Crystal record: Li2CrF6 (P42/mnm)

The starting structure is Materials Project mp-555112.

How was it computed?
The geometry is from PBEsol (VASP, 520 eV cutoff) under symmetry constraints. Values from the machine-learned potential PET-OMat-S follow a separate relaxation.

Computing times, on virtual CPUs of a shared server
Method | k-points | One run
PBEsol (VASP) | 5×5×5 | 3.2 min on 4 CPUs
PET-OMat-S | n/a | under 1 s on 1 CPU
One run is the wall time to compute the 18-atom cell from scratch, at fixed geometry with those k-points, plus any analysis of its bands, orbitals and charges, which differs between methods.

PBEsol often misses the gap of magnetic compounds like this one. Bulk Li2CrF6 was computed with parallel spins. At its relaxed geometry under PBEsol, one antiparallel start ends within 15 meV per magnetic atom, so the true order is left open.

Where are the atoms?
{"space_group": "P42/mnm (No. 136)", "abc_angstrom": [4.572, 4.572, 8.826], "angles": [90, 90, 90], "sites": [["Li", "4e", 0, 0, 0.3349], ["F", "8j", 0.1934, 0.1934, 0.1524], ["F", "4g", 0.2811, 0.7189, 0], ["Cr", "2a", 0, 0, 0]]}

Li has 6 F at 1.99 to 2.04 Å; Cr has 6 F at 1.82 to 1.84 Å.

What does the calculation predict?
Property | PBEsol | PET-OMat-S
Formation energy (eV/atom) | −2.732 | n/a
Spin moment per atom (μB) | 0.22 | n/a
Volume per atom (Å³) | 10.25 | 10.84
Bulk modulus (GPa) | n/a | 50

It has no band gap in PBEsol.

What is known of its stability?
At 0 K, PET-OMat-S finds no imaginary vibration in a supercell of 72 atoms.